Relaxed structures: TiCo3

In TiCo3, one Ti atom in 8 was replaced by Ca, Zn or Re. All runs used one cell of 32 atoms, in which the atoms and the lattice relaxed.

Ca substituting for Ti in TiCo3 (Pm-3m), 1 in 8, spin-polarized, relaxed in r2SCAN (doubtful):
{"group": "Pm-3m", "cell": {"a": 7.24}, "sites": [["Ca", "1a", 0, 0, 0], ["Co", "12i", 0, 0.2587, 0.2587], ["Co", "12j", 0.2515, 0.2515, 0.5], ["Ti", "1b", 0.5, 0.5, 0.5], ["Ti", "3c", 0, 0.5, 0.5], ["Ti", "3d", 0, 0, 0.5]]}

Ca substituting for Ti in TiCo3 (Pm-3m), 1 in 8, spin-polarized, relaxed in PBEsol:
{"group": "Pm-3m", "cell": {"a": 7.162}, "sites": [["Ca", "1a", 0, 0, 0], ["Co", "12i", 0, 0.2595, 0.2595], ["Co", "12j", 0.2512, 0.2512, 0.5], ["Ti", "1b", 0.5, 0.5, 0.5], ["Ti", "3c", 0, 0.5, 0.5], ["Ti", "3d", 0, 0, 0.5]]}

Zn substituting for Ti in TiCo3 (Pm-3m), 1 in 8, spin-polarized, relaxed in r2SCAN (doubtful):
{"group": "Pm-3m", "cell": {"a": 7.173}, "sites": [["Co", "12i", 0, 0.2482, 0.2482], ["Co", "12j", 0.2496, 0.2496, 0.5], ["Ti", "1b", 0.5, 0.5, 0.5], ["Ti", "3c", 0, 0.5, 0.5], ["Ti", "3d", 0, 0, 0.5], ["Zn", "1a", 0, 0, 0]]}

Zn substituting for Ti in TiCo3 (Pm-3m), 1 in 8, spin-polarized, relaxed in PBEsol:
{"group": "Pm-3m", "cell": {"a": 7.102}, "sites": [["Co", "12i", 0, 0.2477, 0.2477], ["Co", "12j", 0.2496, 0.2496, 0.5], ["Ti", "1b", 0.5, 0.5, 0.5], ["Ti", "3c", 0, 0.5, 0.5], ["Ti", "3d", 0, 0, 0.5], ["Zn", "1a", 0, 0, 0]]}

Re substituting for Ti in TiCo3 (Pm-3m), 1 in 8, spin-polarized, relaxed in r2SCAN (doubtful):
{"group": "Pm-3m", "cell": {"a": 7.148}, "sites": [["Co", "12i", 0, 0.2475, 0.2475], ["Co", "12j", 0.2498, 0.2498, 0.5], ["Re", "1a", 0, 0, 0], ["Ti", "1b", 0.5, 0.5, 0.5], ["Ti", "3c", 0, 0.5, 0.5], ["Ti", "3d", 0, 0, 0.5]]}

Re substituting for Ti in TiCo3 (Pm-3m), 1 in 8, spin-polarized, relaxed in PBEsol:
{"group": "Pm-3m", "cell": {"a": 7.051}, "sites": [["Co", "12i", 0, 0.2477, 0.2477], ["Co", "12j", 0.2495, 0.2495, 0.5], ["Re", "1a", 0, 0, 0], ["Ti", "1b", 0.5, 0.5, 0.5], ["Ti", "3c", 0, 0.5, 0.5], ["Ti", "3d", 0, 0, 0.5]]}
